RePt6Zn (P4/mmm)

RePt6Zn was derived from WPt6Zn (P4/mmm) by replacing W by Re.

Method
We optimised the atoms and lattice with plane-wave r2SCAN in VASP, keeping the symmetry. We then ran LDA (VASP) and all-electron PBEsol (FLEUR) on the result. For comparison we relaxed it with the machine-learned potential SevenNet-0.

Computing times, on virtual CPUs of a shared Intel Xeon server
Method | k-points | One run
r2SCAN (VASP) | 9×9×5 | not given
r2SCAN (GPAW) | 9×9×5 | 4.5 min on 8 CPUs
LDA (VASP) | 9×9×5 | not given
PBEsol (FLEUR) | 9×9×5 | not given
rMGGAC (VASP) | 9×9×5 | not given
SCAN (VASP) | 9×9×5 | not given
SevenNet-0 | n/a | under 1 s on 1 CPU
One run is the wall time to compute the 8-atom cell from scratch, at fixed geometry with those k-points, plus any analysis of its bands, orbitals and charges, which differs between methods.

The density of states is a broadened average over interpolated bands, and can be 20% or more from the value at the Fermi level itself.

Structure
The crystal is tetragonal (P4/mmm). Its primitive cell in POSCAR format:
RePt6Zn
1.0
3.9118 0 0
0 3.9118 0
0 0 7.8253
Zn Re Pt
1 1 6
Direct
0 0 0.5
0 0 0
0.5 0.5 0
0.5 0.5 0.5
0 0.5 0.2448
0 0.5 0.7552
0.5 0 0.2448
0.5 0 0.7552

Stability
At 0 K, SevenNet-0 finds a vibration that is very soft or unstable.

Properties
Property | Method and value
Formation energy (eV/atom) | r2SCAN gives −0.204, SevenNet-0 gives −0.209
Volume per atom (Å³) | r2SCAN gives 14.97, SevenNet-0 gives 15.28
Bulk modulus (GPa) | SevenNet-0 gives 251
Density of states at E_F (states/eV per atom) | r2SCAN gives 0.72, LDA gives 0.80, PBEsol gives 0.78

It has no band gap in r2SCAN, and the states at the Fermi level are mainly Pt d and Re d.